Monoclinic Cd2MgHgS2Te2 from first principles

This crystal was built from CdHgSTe (P3m1; itself made from CdS by substitution) by replacing 50% of the Hg by Mg in an ordered pattern.

Method
Structure relaxed by r2SCAN in the program VASP. Also run on that structure: the hybrid HSE06 (VASP).

Computing times, on virtual CPUs of a shared server
Method | k-points | One run
r2SCAN (VASP) | 3×3×2 | not given
r2SCAN (GPAW) | 3×3×2 | 13 min on 8 CPUs
r2SCAN+D4 (VASP) | 3×3×2 | not given
HSE06 (VASP) | 2×2×1 | not given
One run is the wall time to compute the 24-atom cell from scratch, at fixed geometry with those k-points, plus any analysis of its bands, orbitals and charges, which differs between methods.

Spin-orbit coupling is left out of the properties listed below, though the crystal holds Hg and Te. The formation energy's elemental references include the S8 molecule.

Structure
The crystal is monoclinic, Cm (No. 8), with a = 7.577 Å, b = 13.125 Å, c = 14.303 Å, β = 90.2°. Its sites are S 4b (0.499, 0.1668, 0.5449), 2a (0.000, 0, 0.5475), 2a (0.653, 0, 0.3199), 4b (0.170, 0.1717, 0.3187); Cd 4b (0.000, 0.3332, 0.7227), 2a (0.001, 0, 0.7259), 2a (0.668, 0, 0.4978), 4b (0.165, 0.1654, 0.4970); Te 2a (0.666, 0, 0.8043), 4b (0.168, 0.1676, 0.8042), 4b (0.007, 0.3381, 0.0847), 2a (0.995, 0, 0.0679); Mg 2a (0.658, 0, 0.9977), 4b (0.498, 0.1670, 0.2831); Hg 4b (0.175, 0.1730, 0.0019), 2a (0.995, 0, 0.2622).

Properties
Property | r2SCAN | HSE06
Band gap (eV) | 0.48 | 0.88
Formation energy (eV/atom) | −0.682 | n/a
Volume per atom (Å³) | 29.63 | n/a
Harmonic-mean electron mass (m_e) | 0.125 | n/a

In r2SCAN the gap is direct in this ordered cell; the valence edge is mainly Te p; the conduction edge is mainly Hg s, S s and Cd s. Local-orbital PBEsol+D3(BJ) in the program GPAW disagrees on the band gap, giving 0.04 eV. WC in the program GPAW disagrees on the band gap, giving 0.06 eV.

Stability
At 0 K, the machine-learned potential PET-OMat-S+D3(BJ) finds a vibration that is very soft or unstable. Its r2SCAN energy of mixing from CdHgSTe and CdMgSTe in the P3m1 structure is −12 meV/atom.